Crystal record: Co3Pt2Mn2 (I4/mmm)

This crystal was derived from Co3Pt2Ni2 (I4/mmm; itself made from Ni by substitution) by replacing Ni by Mn.

We optimised the atoms and lattice with plane-wave PBE in VASP, keeping the symmetry. For comparison we relaxed it with the machine-learned potential PET-OMat-S.

Computing times, on virtual CPUs of a shared server
Method | k-points | One run
PBE (VASP) | 14×14×14 | 4.2 min on 12 CPUs
PET-OMat-S | n/a | under 1 s on 1 CPU
One run is the wall time to compute the 7-atom cell from scratch, at fixed geometry with those k-points, plus any analysis of its bands, orbitals and charges, which differs between methods.

The density of states is a broadened average over interpolated bands, and can be 20% or more from the value at the Fermi level itself. The formation energy's elemental references include antiferromagnetic fcc Mn. Bulk Co3Pt2Mn2 was computed with parallel spins. At its relaxed geometry under PBE, the lower of two antiparallel starts ends within 15 meV per magnetic atom, so the true order is left open.

The crystal is tetragonal (I4/mmm). Its primitive cell in POSCAR format:
Co3Pt2Mn2
1.0
0 -2.628 0
-2.628 0 0
1.314 -1.314 -12.4608
Co Mn Pt
3 2 2
Direct
0.5649 0.4351 0.8701
0 0 0
0.4351 0.5649 0.1299
0.2808 0.7192 0.4385
0.7192 0.2808 0.5615
0.8578 0.1422 0.2843
0.1422 0.8578 0.7157

Property | PBE | PET-OMat-S
Formation energy (eV/atom) | −0.023 | −0.054
Spin moment per atom (μB) | 0.74 | n/a
Volume per atom (Å³) | 12.29 | 12.22
Bulk modulus (GPa) | n/a | 189
Density of states at E_F (states/eV per atom) | 1.28 | n/a

It has no band gap in PBE, and the states at the Fermi level are mainly Co d and Mn d.

At 0 K, PET-OMat-S finds no imaginary vibration at the zone centre.